Crystal record: FeZn2V2O8 (Cmce)

The starting structure is that of Mg2CoV2O8 (Cmce), with Co replaced by Fe, and Mg replaced by Zn.

VASP relaxed the atoms and the lattice in PBE+U, with PBE PAW potentials (O, V_pv, Fe_pv, Zn), a 520 eV cutoff, Gaussian smearing of 0.05 eV, U = 3.25 eV on V d, U = 5.3 eV on Fe d and 4×4×3 k-points along the computed cell's own vectors. r2SCAN was run once at that geometry, with no U, from the same starting spins. The spins are collinear and spin–orbit coupling is left out, so no moment has an orbital part. An atom's moment is the part within a sphere round it, so the atoms' moments needn't add up to the cell's. In a test, such moments on V to Ni lay typically 0.2 to 0.4 μB from measured ordered moments. In a test, a search of spin orders like the one below ended with antiparallel spins for three in four known antiferromagnets, and with parallel ones for seven in eight ferromagnets.

Computing times, on virtual CPUs of a shared server
Method | k-points | Work | Runs | Total CPU time
PBE+U (VASP) | 4×4×3 | 1 cell of 26 atoms, relaxed | 3 | 2.3 h
r2SCAN (VASP) | 4×4×3 | 1 cell of 26 atoms, fixed geometry | 1 | 1.7 h
A total includes any relaxation, mostly from another method's geometry, and further runs for band edges, spin states, other properties or references, whose cells and meshes can differ.

The PBE+U formation energy is against the pure elements, each relaxed by the same method but with no U on V or Fe. It includes the fitted corrections of Wang et al. (2021) that the Materials Project uses: −0.687 eV for each O, −1.700 eV for each V and −2.256 eV for each Fe. In a test on known compounds, such values lay typically 0.05 eV per atom from measured enthalpies, and over 0.18 in one case of ten. It doesn't show whether the crystal is stable against other compounds.

Net spin moment of the 26-atom cell: PBE+U gives 8.00 μB, r2SCAN gives 8.00 μB
Formation energy: PBE+U gives −2.067 eV/atom
Volume: PBE+U gives 11.83 Å³ per atom

In PBE+U the state given has parallel spins, and a gap at the computed k-points. Its spins started with sizes of 3 μB on V and 5 μB on Fe. The crystal was first relaxed from a start with parallel spins, and one other pattern of signs was then tried at that geometry. The first state is the one given. The other had antiparallel spins that cancel, and lay within 1 meV per atom of Fe of it, above or below. So small a difference leaves the true order open. The relaxation kept the symmetry of the atoms and their starting spins. Any distortions of under 0.02 Å were then averaged out.

The crystal is orthorhombic, Cmce (No. 64), with a = 6.207 Å, b = 11.740 Å, c = 8.440 Å. These and the sites are of the conventional cell, and the computed one has 26 atoms.

Element | Site | Position | Spin moment in PBE+U (μB) | Spin moment in r2SCAN (μB)
O | 16g | 0.2733, 0.3822, 0.0007 | 0.00 | 0.02
O | 8f | 0, 0.2519, 0.2249 | 0.00 | 0.00
O | 8f | 0, 0.0030, 0.2539 | 0.01 | 0.04
V | 8f | 0, 0.1232, 0.1180 | 0.07 | 0.05
Fe | 4b | 0, 0, 1/2 | 3.73 | 3.63
Zn | 8e | 1/4, 0.3634, 1/4 | 0.00 | 0.00